Computed properties of MnVRh10 (Imm2)

This crystal was modelled from CrRh5 (P-62m) by replacing 50% of the Cr by V in an ordered pattern, then replacing Cr by Mn.

We optimised the atoms and lattice with plane-wave PBEsol in our DFT code, keeping the symmetry. We then ran r2SCAN (VASP) on the result. For comparison we relaxed it with the machine-learned potential SevenNet-0.

Computing times, on virtual CPUs of a shared AMD EPYC server
Method | k-points | One run
PBEsol (our DFT code) | 7×7×7 | 1.9 min on 4 CPUs
OFR2 (VASP) | 7×7×7 | not given
r2SCAN (VASP) | 7×7×7 | not given
SevenNet-0 | n/a | under 1 s on 1 CPU
One run is the wall time to compute the 12-atom cell from scratch, at fixed geometry with those k-points, plus any analysis of its bands, orbitals and charges, which differs between methods.

The formation energy's elemental references include antiferromagnetic fcc Mn. Bulk MnVRh10 was computed with parallel spins. At its relaxed geometry under PBEsol, the lower of two antiparallel starts ends about 35 meV per magnetic atom lower, so the moment, gap and stability given are not the ground state's.

The crystal is orthorhombic (Imm2). Its primitive cell in fractional coordinates:
a, b, c = 6.31, 6.31, 6.31 Å; α, β, γ = 100.91°, 94.68°, 136.81°
V 0.0002 0.0002 0
Mn 0.4994 0.9994 0.5
Rh 0.4996 0.3326 0.833
Rh 0.0006 0.3332 0.3326
Rh 0.0006 0.6679 0.6674
Rh 0.4996 0.6666 0.167
Rh 0.0827 0.6683 0.083
Rh 0.5854 0.6683 0.5856
Rh 0.5854 0.9997 0.917
Rh 0.0827 0.9997 0.4144
Rh 0.5804 0.332 0.2484
Rh 0.0836 0.332 0.7516

At 0 K, SevenNet-0 finds no imaginary vibration at the zone centre.

Method | Formation energy (eV/atom) | Spin moment per atom (μB) | Volume per atom (Å³) | Bulk modulus (GPa)
PBEsol | −0.141 | 0.11 | 13.30 | n/a
SevenNet-0 | −0.136 | n/a | 14.04 | 216
r2SCAN | n/a | 0.12 | n/a | n/a

It has no band gap in PBEsol, and the states at the Fermi level are mainly Rh d. The hybrid HSE06 in our DFT code has no result, as its electronic state failed the program's own checks.